Relaxed structures: Ta

A uniaxial stress strained pure Ta along [001]. Positive strain is tensile. The atoms and the rest of the lattice relaxed, so that the only stress is the imposed one.

Ta (P42/mnm), -1% uniaxial strain along [001], relaxed in PBEsol (Quantum ESPRESSO):
{"group": "P4_2/mnm", "cell": {"a": 10.155, "c": 5.228}, "sites": [["Ta", "2a", 0, 0, 0], ["Ta", "4g", 0.1051, 0.1051, 0.5], ["Ta", "8i", 0.0348, 0.3716, 0.5], ["Ta", "8i", 0.0672, 0.2605, 0], ["Ta", "8j", 0.1816, 0.8184, 0.2506]]}

Ta (P42/mnm), -2% uniaxial strain along [001], relaxed in PBEsol (Quantum ESPRESSO):
{"group": "P4_2/mnm", "cell": {"a": 10.191, "c": 5.175}, "sites": [["Ta", "2a", 0, 0, 0], ["Ta", "4g", 0.1051, 0.1051, 0.5], ["Ta", "8i", 0.0345, 0.372, 0.5], ["Ta", "8i", 0.0671, 0.26, 0], ["Ta", "8j", 0.1818, 0.8182, 0.2505]]}

Ta (P42/mnm), -3% uniaxial strain along [001], relaxed in PBEsol (Quantum ESPRESSO):
{"group": "P4_2/mnm", "cell": {"a": 10.227, "c": 5.122}, "sites": [["Ta", "2a", 0, 0, 0], ["Ta", "4g", 0.1051, 0.1051, 0.5], ["Ta", "8i", 0.0344, 0.3723, 0.5], ["Ta", "8i", 0.0671, 0.2596, 0], ["Ta", "8j", 0.182, 0.818, 0.2503]]}

Ta (P42/mnm), -3% uniaxial strain along [001], other dimensions held, relaxed in PBEsol (Quantum ESPRESSO):
{"group": "P4_2/mnm", "cell": {"a": 10.118, "c": 5.122}, "sites": [["Ta", "2a", 0, 0, 0], ["Ta", "4g", 0.105, 0.105, 0.5], ["Ta", "8i", 0.0347, 0.3719, 0.5], ["Ta", "8i", 0.067, 0.26, 0], ["Ta", "8j", 0.1819, 0.8181, 0.2505]]}
